Relaxed structures: Y5Cu4Al

Films of Y5Cu4Al were cut with (110) or (101) faces. Each has the bulk's composition, and bare surfaces. Indices refer to the conventional cell of the ordered crystal (P4/mmm). On the cubic axes of the simpler crystal in which Al and Cu aren't told apart, (110) is of the type {110} and (101) is of the type {510}. The in-plane lattice was held at the bulk's, and all atoms relaxed.

The (101) surface of Y5Cu4Al (P4/mmm), 10.1 Å film, relaxed in r2SCAN:
30
Lattice="17.9485 0 0 0 3.4796 0 0 0 22.4653" pbc="T T F"
Y 10.452 0 6.471
Cu 1.891 1.74 6.864
Y 13.944 0 7.212
Cu 4.412 1.74 7.341
Al 8.267 1.74 7.596
Y 17.453 0 7.824
Cu 11.87 1.74 8.283
Y 2.747 0 8.851
Y 6.194 0 9.031
Cu 15.428 1.74 9.024
Y 9.826 0 9.806
Cu 0.577 1.74 9.927
Y 13.22 0 10.42
Cu 4.339 1.74 10.658
Y 16.605 0 11.233
Al 7.631 1.74 11.233
Cu 10.924 1.74 11.807
Y 2.043 0 12.045
Cu 14.685 1.74 12.538
Y 5.436 0 12.659
Y 9.068 0 13.434
Cu 17.782 1.74 13.442
Y 12.515 0 13.614
Cu 3.393 1.74 14.182
Y 15.758 0 14.641
Al 6.995 1.74 14.869
Cu 10.85 1.74 15.124
Y 1.319 0 15.253
Cu 13.371 1.74 15.601
Y 4.81 0 15.995

The (101) surface of Y5Cu4Al (P4/mmm), 10.1 Å film, relaxed in PBEsol:
30
Lattice="17.7735 0 0 0 3.4377 0 0 0 22.4653" pbc="T T F"
Y 10.349 0 6.518
Cu 1.839 1.719 6.908
Y 13.803 0 7.258
Cu 4.401 1.719 7.391
Al 8.157 1.719 7.627
Y 17.277 0 7.856
Cu 11.753 1.719 8.345
Y 2.723 0 8.86
Y 6.116 0 9.084
Cu 15.258 1.719 9.068
Y 9.714 0 9.802
Cu 0.583 1.719 9.941
Y 13.089 0 10.433
Cu 4.27 1.719 10.691
Y 16.443 0 11.233
Al 7.557 1.719 11.233
Cu 10.843 1.719 11.775
Y 2.025 0 12.032
Cu 14.53 1.719 12.524
Y 5.4 0 12.663
Y 8.997 0 13.381
Cu 17.629 1.719 13.398
Y 12.39 0 13.606
Cu 3.36 1.719 14.12
Y 15.61 0 14.609
Al 6.956 1.719 14.838
Cu 10.713 1.719 15.074
Y 1.31 0 15.207
Cu 13.275 1.719 15.557
Y 4.765 0 15.947
